Computed properties of Ir4Ni3 (I4/mmm)

Ir4Ni3 was modelled from Ru4Pt3 (I4/mmm) by replacing Pt by Ni, then replacing Ru by Ir.

How was it computed?
The geometry is from r2SCAN (VASP, 450 eV cutoff) under symmetry constraints. Values from PBEsol (VASP), the machine-learned potential MACE-MPA-0 and SG4 (VASP) follow a separate relaxation.

Computing times, on virtual CPUs of a shared Intel Xeon server
Method | k-points | One run
r2SCAN (VASP) | 13×13×13 | not given
PBEsol (VASP) | 13×13×13 | not given
SG4 (VASP) | 13×13×13 | not given
MACE-MPA-0 | n/a | under 1 s on 1 CPU
PBEsol+DMFT (w2dynamics) | 14×14×14 | 19 min on 8 CPUs
One run is the wall time to compute the 7-atom cell from scratch, at fixed geometry with those k-points, plus any analysis of its bands, orbitals and charges, which differs between methods. DMFT's k-points and times are for primitive cells, which can have fewer atoms, and one run covers its bands and all the iterations of its loop.

The properties listed below are for a state with no moment on Ni. SG4 is a GGA for solids, built on the semiclassical atom's expansion to fourth order. The density of states is a broadened average over interpolated bands, and can be 20% or more from the value at the Fermi level itself.

Where are the atoms?
The crystal is tetragonal, I4/mmm (No. 139), with a = 2.697 Å, c = 24.514 Å. Its sites are Ir 4e (0, 0, 0.1489), 4e (0, 0, 0.4281); Ni 2a (0, 0, 0), 4e (0, 0, 0.2812).

What is known of its stability?
At 0 K, MACE-MPA-0 finds no imaginary vibration at the zone centre. In r2SCAN it is unstable against its elements.

What does the calculation predict?
Property | r2SCAN | PBEsol | MACE-MPA-0 | SG4
Formation energy (eV/atom) | 0.049 | 0.035 | 0.035 | n/a
Volume per atom (Å³) | 12.73 | 12.58 | 13.17 | 12.57
Bulk modulus (GPa) | n/a | n/a | 310 | n/a
Density of states at E_F (states/eV per atom) | 1.16 | 1.34 | n/a | 1.33

It has no band gap in r2SCAN, and the states at the Fermi level are mainly Ni d and Ir d. Dynamical mean-field theory (PBEsol+DMFT in w2dynamics; U = 8.5 eV and J = 0.93 eV on Ni d) describes the paramagnet at 600 K. Such results depend on U and J. The paramagnet is a Fermi liquid. It has a mass enhancement of 1.3 and no large unscreened d moment.